Relaxed structures: Zr12AlGaO2

Biaxial strain was applied to Zr12AlGaO2 in the (0001) plane. Positive strain is tensile. The atoms and the rest of the lattice relaxed, so that the only stress is the imposed one.

Zr12AlGaO2 (R-3), +0.5% biaxial strain in the (0001) plane, relaxed in r2SCAN (VASP):
{"group": "R-3", "cell": {"a": 8.518, "c": 15.183}, "sites": [["Al", "3b", 0, 0, 0.5], ["Ga", "3a", 0, 0, 0], ["O", "6c", 0, 0, 0.2501], ["Zr", "18f", 0.0766, 0.254, 0.6695], ["Zr", "18f", 0.0775, 0.2535, 0.1695]]}

Zr12AlGaO2 (R-3), +0.5% biaxial strain in the (0001) plane, relaxed in PBEsol (VASP):
{"group": "R-3", "cell": {"a": 8.399, "c": 15.095}, "sites": [["Al", "3b", 0, 0, 0.5], ["Ga", "3a", 0, 0, 0], ["O", "6c", 0, 0, 0.2503], ["Zr", "18f", 0.0721, 0.2527, 0.6689], ["Zr", "18f", 0.0726, 0.2516, 0.1686]]}

Zr12AlGaO2 (R-3), +1% biaxial strain in the (0001) plane, relaxed in r2SCAN (VASP):
{"group": "R-3", "cell": {"a": 8.561, "c": 15.131}, "sites": [["Al", "3b", 0, 0, 0.5], ["Ga", "3a", 0, 0, 0], ["O", "6c", 0, 0, 0.25], ["Zr", "18f", 0.0777, 0.2544, 0.6698], ["Zr", "18f", 0.0786, 0.2539, 0.1697]]}

Zr12AlGaO2 (R-3), +1% biaxial strain in the (0001) plane, relaxed in PBEsol (VASP):
{"group": "R-3", "cell": {"a": 8.44, "c": 15.039}, "sites": [["Al", "3b", 0, 0, 0.5], ["Ga", "3a", 0, 0, 0], ["O", "6c", 0, 0, 0.2503], ["Zr", "18f", 0.0734, 0.2531, 0.6692], ["Zr", "18f", 0.0739, 0.2521, 0.169]]}

Zr12AlGaO2 (R-3), +1.5% biaxial strain in the (0001) plane, relaxed in r2SCAN (VASP):
{"group": "R-3", "cell": {"a": 8.603, "c": 15.082}, "sites": [["Al", "3b", 0, 0, 0.5], ["Ga", "3a", 0, 0, 0], ["O", "6c", 0, 0, 0.25], ["Zr", "18f", 0.0787, 0.4909, 0.3367], ["Zr", "18f", 0.0791, 0.4921, 0.8366]]}

Zr12AlGaO2 (R-3), +1.5% biaxial strain in the (0001) plane, relaxed in PBEsol (VASP):
{"group": "R-3", "cell": {"a": 8.482, "c": 14.979}, "sites": [["Al", "3b", 0, 0, 0.5], ["Ga", "3a", 0, 0, 0], ["O", "6c", 0, 0, 0.2503], ["Zr", "18f", 0.0748, 0.2536, 0.6696], ["Zr", "18f", 0.0753, 0.2526, 0.1693]]}

Zr12AlGaO2 (R-3), +1.5% biaxial strain in the (0001) plane, other dimensions held, relaxed in r2SCAN (VASP):
{"group": "R-3", "cell": {"a": 8.603, "c": 15.236}, "sites": [["Al", "3b", 0, 0, 0.5], ["Ga", "3a", 0, 0, 0], ["O", "6c", 0, 0, 0.25], ["Zr", "18f", 0.0782, 0.2542, 0.6699], ["Zr", "18f", 0.079, 0.2538, 0.1699]]}

Zr12AlGaO2 (R-3), +1.5% biaxial strain in the (0001) plane, other dimensions held, relaxed in PBEsol (VASP):
{"group": "R-3", "cell": {"a": 8.482, "c": 15.153}, "sites": [["Al", "3b", 0, 0, 0.5], ["Ga", "3a", 0, 0, 0], ["O", "6c", 0, 0, 0.2503], ["Zr", "18f", 0.0741, 0.253, 0.6694], ["Zr", "18f", 0.0746, 0.252, 0.1692]]}
